Relaxed structures: Nb2Fe

In Nb2Fe, every Fe atom was replaced by Cr, Mn or Ru. Each began in the structure of Nb2Fe, and the atoms and the lattice relaxed within its symmetry.

Nb2Fe (I4/mcm), relaxed in LDA (Quantum ESPRESSO):
{"group": "I4/mcm", "cell": {"a": 5.927, "c": 5.065}, "sites": [["Fe", "4a", 0, 0, 0.25], ["Nb", "8h", 0.1629, 0.3371, 0.5]]}

Nb2Fe (I4/mcm), relaxed in r2SCAN+rVV10 (our DFT code):
{"group": "I4/mcm", "cell": {"a": 5.986, "c": 5.166}, "sites": [["Fe", "4a", 0, 0, 0.25], ["Nb", "8h", 0.1641, 0.3359, 0.5]]}

Nb2Fe (I4/mcm), relaxed in OFR2 (VASP):
{"group": "I4/mcm", "cell": {"a": 5.975, "c": 5.136}, "sites": [["Fe", "4a", 0, 0, 0.25], ["Nb", "8h", 0.1637, 0.3363, 0.5]]}

Nb2Cr (I4/mcm), relaxed in PBEsol (our DFT code):
{"group": "I4/mcm", "cell": {"a": 6.144, "c": 5.089}, "sites": [["Cr", "4a", 0, 0, 0.25], ["Nb", "8h", 0.1638, 0.3362, 0.5]]}

Nb2Cr (I4/mcm), relaxed in r2SCAN+rVV10 (our DFT code):
{"group": "I4/mcm", "cell": {"a": 6.179, "c": 5.125}, "sites": [["Cr", "4a", 0, 0, 0.25], ["Nb", "8h", 0.1644, 0.3356, 0.5]]}

Nb2Cr (I4/mcm), relaxed in OFR2 (VASP):
{"group": "I4/mcm", "cell": {"a": 6.156, "c": 5.098}, "sites": [["Cr", "4a", 0, 0, 0.25], ["Nb", "8h", 0.1641, 0.3359, 0.5]]}

Nb2Cr (I4/mcm), relaxed in HSE06 (our DFT code):
{"group": "I4/mcm", "cell": {"a": 6.205, "c": 5.061}, "sites": [["Cr", "4a", 0, 0, 0.25], ["Nb", "8h", 0.1643, 0.3357, 0]]}

Nb2Cr (I4/mcm), relaxed in HISS (our DFT code):
{"group": "I4/mcm", "cell": {"a": 6.221, "c": 5.021}, "sites": [["Cr", "4a", 0, 0, 0.25], ["Nb", "8h", 0.1642, 0.3358, 0]]}

Nb2Mn (I4/mcm), spin-polarized, relaxed in PBEsol (our DFT code):
{"group": "I4/mcm", "cell": {"a": 6.044, "c": 5.102}, "sites": [["Mn", "4a", 0, 0, 0.25], ["Nb", "8h", 0.1639, 0.3361, 0.5]]}

Nb2Mn (I4/mcm), spin-polarized, relaxed in r2SCAN+rVV10 (our DFT code):
{"group": "I4/mcm", "cell": {"a": 6.181, "c": 5.092}, "sites": [["Mn", "4a", 0, 0, 0.25], ["Nb", "8h", 0.161, 0.339, 0.5]]}

Nb2Mn (I4/mcm), spin-polarized, relaxed in OFR2 (VASP) (doubtful):
{"group": "I4/mcm", "cell": {"a": 6.089, "c": 5.118}, "sites": [["Mn", "4a", 0, 0, 0.25], ["Nb", "8h", 0.1635, 0.3365, 0.5]]}

Nb2Mn (I4/mcm), spin-polarized, relaxed in HSE06 (our DFT code):
{"group": "I4/mcm", "cell": {"a": 6.296, "c": 5.164}, "sites": [["Mn", "4a", 0, 0, 0.25], ["Nb", "8h", 0.1578, 0.3422, 0.5]]}

Nb2Mn (I4/mcm), spin-polarized, relaxed in HISS (our DFT code):
{"group": "I4/mcm", "cell": {"a": 6.345, "c": 5.205}, "sites": [["Mn", "4a", 0, 0, 0.25], ["Nb", "8h", 0.1562, 0.3438, 0.5]]}

Nb2Ru (I4/mcm), relaxed in r2SCAN+rVV10 (our DFT code):
{"group": "I4/mcm", "cell": {"a": 6.168, "c": 5.392}, "sites": [["Nb", "8h", 0.1596, 0.3404, 0.5], ["Ru", "4a", 0, 0, 0.25]]}

Nb2Ru (I4/mcm), relaxed in OFR2 (VASP):
{"group": "I4/mcm", "cell": {"a": 6.159, "c": 5.368}, "sites": [["Nb", "8h", 0.1591, 0.3409, 0.5], ["Ru", "4a", 0, 0, 0.25]]}

Nb2Ru (I4/mcm), relaxed in HSE06 (our DFT code):
{"group": "I4/mcm", "cell": {"a": 6.136, "c": 5.421}, "sites": [["Nb", "8h", 0.1615, 0.3385, 0.5], ["Ru", "4a", 0, 0, 0.25]]}

Nb2Ru (I4/mcm), relaxed in HISS (our DFT code):
{"group": "I4/mcm", "cell": {"a": 6.123, "c": 5.428}, "sites": [["Nb", "8h", 0.1627, 0.3373, 0.5], ["Ru", "4a", 0, 0, 0.25]]}

Nb2Ru (I4/mcm), held on the lattice of Nb2Fe, relaxed in r2SCAN (our DFT code):
{"group": "I4/mcm", "cell": {"a": 5.999, "c": 5.183}, "sites": [["Nb", "8h", 0.1559, 0.3441, 0.5], ["Ru", "4a", 0, 0, 0.25]]}

Nb2Ru (I4/mcm), held on the lattice of Nb2Fe, relaxed in PBEsol (our DFT code):
{"group": "I4/mcm", "cell": {"a": 5.979, "c": 5.1}, "sites": [["Nb", "8h", 0.1549, 0.3451, 0.5], ["Ru", "4a", 0, 0, 0.25]]}

Nb2Ru (I4/mcm), held on the lattice of Nb2Fe, relaxed in r2SCAN+rVV10 (our DFT code):
{"group": "I4/mcm", "cell": {"a": 5.985, "c": 5.167}, "sites": [["Nb", "8h", 0.1557, 0.3443, 0.5], ["Ru", "4a", 0, 0, 0.25]]}

Nb2Ru (I4/mcm), held on the lattice of Nb2Fe, relaxed in OFR2 (VASP):
{"group": "I4/mcm", "cell": {"a": 5.975, "c": 5.136}, "sites": [["Nb", "8h", 0.1552, 0.3448, 0.5], ["Ru", "4a", 0, 0, 0.25]]}

Nb2Ru (I4/mcm), held on the lattice of Nb2Fe, relaxed in HSE06 (our DFT code):
{"group": "I4/mcm", "cell": {"a": 5.932, "c": 5.228}, "sites": [["Nb", "8h", 0.1578, 0.3422, 0.5], ["Ru", "4a", 0, 0, 0.25]]}

Nb2Ru (I4/mcm), held on the lattice of Nb2Fe, relaxed in HISS (our DFT code):
{"group": "I4/mcm", "cell": {"a": 5.911, "c": 5.254}, "sites": [["Nb", "8h", 0.159, 0.341, 0.5], ["Ru", "4a", 0, 0, 0.25]]}
